Orthorhombic Hg3S2Se from first principles

Hg3S2Se was modelled from Cd3S2Se (Cmc21; itself made from CdS by substitution) by replacing Cd by Hg.

How was it computed?
Our DFT code relaxed the cell in r2SCAN, with our DFT code's soft PAW datasets, plane waves to 500 eV, Gaussian smearing of 0.02 eV. That geometry also served for the hybrid HSE06 (our DFT code).

Computing times, on virtual CPUs of a shared AMD EPYC server
Method | k-points | One run
r2SCAN (our DFT code) | 4×4×4 | 96 s on 1 CPU
MS2 (VASP) | 4×4×4 | not given
HSE06 (our DFT code) | 2×2×2 | 60 s on 1 CPU
HSEsol (VASP) | 2×2×2 | not given
One run is the wall time to compute the 12-atom cell from scratch, at fixed geometry with those k-points, plus any analysis of its bands, orbitals and charges, which differs between methods.

Spin-orbit coupling is left out of the properties listed below, though the crystal holds Hg. The formation energy's elemental references include the S8 molecule. For the thermal conductivity, force constants were fitted to randomly displaced supercells, with k-meshes of their own, for the phonons' Boltzmann equation with three-phonon, four-phonon and isotope scattering. The crystal is perfect, ordered and at its 0 K volume, and conduction and scattering by electrons are left out. With r2SCAN or PBEsol, half of about 90 measured crystals came within a fifth and nine in ten within a factor of 2, not counting the softest and most anharmonic, for which no value is given. Heat that tunnels between modes is added, by Wigner's formula. Where a gap was too narrow for Born charges, long-range dipole forces are left out, which in tests changed a value by up to about 10%. Where vibrations are sensitive to thermal motion, as here, PBEsol has typically come out a sixth too low. A random alloy can conduct several times less than an ordered one, and tens of times less if its masses differ widely. A learned potential lacks long-range dipole forces, and is typically 10 to 25% from DFT.

Where are the atoms?
The crystal is orthorhombic (Cmc21). Its primitive cell in fractional coordinates:
a, b, c = 7.365, 7.365, 6.946 Å; α, β, γ = 90°, 90°, 59.96°
S 0.4964 0.1667 0.1229
S 0.8333 0.5036 0.1229
S 0.1667 0.4964 0.6229
S 0.5036 0.8333 0.6229
Se 0.8301 0.1699 0.6247
Se 0.1699 0.8301 0.1247
Hg 0.4908 0.1663 0.4934
Hg 0.8231 0.1769 0.0116
Hg 0.8337 0.5092 0.4934
Hg 0.1663 0.4908 0.9934
Hg 0.1769 0.8231 0.5116
Hg 0.5092 0.8337 0.9934

What is known of its stability?
At 0 K, r2SCAN finds no imaginary vibration at the zone centre.

What does the calculation predict?
Property | r2SCAN | HSE06
Band gap (eV) | 0.00 | 0.27
Formation energy (eV/atom) | −0.233 | n/a
Volume per atom (Å³) | 27.18 | n/a
Mean lattice thermal conductivity at 300 K (W/(m K)) | 0.51 | n/a

It has no band gap in r2SCAN. PBEsol in our DFT code disagrees on the mean lattice thermal conductivity at 300 K, giving 0.96 W/(m K).